Relaxed structures: Sn2Ge3STe4

In Sn2Ge3STe4, every Ge atom was replaced by Cd or Pb. Each began in the structure of Sn2Ge3STe4, and the atoms and the lattice relaxed within its symmetry.

Sn2Ge3STe4 (C2/m), unstable to distortion according to a learned potential, relaxed in PBEsol (VASP):
{"group": "C2/m", "cell": {"a": 14.009, "b": 4.216, "c": 10.244, "beta": 119.47}, "sites": [["Ge", "2c", 0, 0, 0.5], ["Ge", "4i", 0.0906, 0.5, 0.91], ["S", "2a", 0, 0, 0], ["Sn", "4i", 0.1915, 0, 0.2784], ["Te", "4i", 0.0962, 0.5, 0.4013], ["Te", "4i", 0.1855, 0, 0.8107]]}

Sn2Cd3STe4 (C2/m), unstable to distortion according to a learned potential, relaxed in PBEsol (VASP):
{"group": "C2/m", "cell": {"a": 14.034, "b": 4.298, "c": 10.441, "beta": 120.68}, "sites": [["Cd", "2c", 0, 0, 0.5], ["Cd", "4i", 0.0878, 0.5, 0.9133], ["S", "2a", 0, 0, 0], ["Sn", "4i", 0.1944, 0, 0.2827], ["Te", "4i", 0.0927, 0.5, 0.3957], ["Te", "4i", 0.1986, 0, 0.8123]]}

Sn2Pb3STe4 (C2/m), relaxed in PBEsol (VASP):
{"group": "C2/m", "cell": {"a": 14.715, "b": 4.437, "c": 10.836, "beta": 119.4}, "sites": [["Pb", "2c", 0, 0, 0.5], ["Pb", "4i", 0.0877, 0.5, 0.9039], ["S", "2a", 0, 0, 0], ["Sn", "4i", 0.191, 0, 0.2804], ["Te", "4i", 0.1127, 0.5, 0.4098], ["Te", "4i", 0.1977, 0, 0.8059]]}

Sn2Cd3STe4 (C2/m), held on the lattice of Sn2Ge3STe4, relaxed in r2SCAN (VASP):
{"group": "C2/m", "cell": {"a": 14.231, "b": 4.277, "c": 10.366, "beta": 119.52}, "sites": [["Cd", "2c", 0, 0, 0.5], ["Cd", "4i", 0.0893, 0.5, 0.9126], ["S", "2a", 0, 0, 0], ["Sn", "4i", 0.1943, 0, 0.2832], ["Te", "4i", 0.0926, 0.5, 0.396], ["Te", "4i", 0.1987, 0, 0.8121]]}

Sn2Cd3STe4 (C2/m), held on the lattice of Sn2Ge3STe4, relaxed in PBEsol (VASP):
{"group": "C2/m", "cell": {"a": 14.014, "b": 4.214, "c": 10.246, "beta": 119.48}, "sites": [["Cd", "2c", 0, 0, 0.5], ["Cd", "4i", 0.0887, 0.5, 0.9141], ["S", "2a", 0, 0, 0], ["Sn", "4i", 0.1957, 0, 0.2837], ["Te", "4i", 0.0949, 0.5, 0.3971], ["Te", "4i", 0.1952, 0, 0.8115]]}
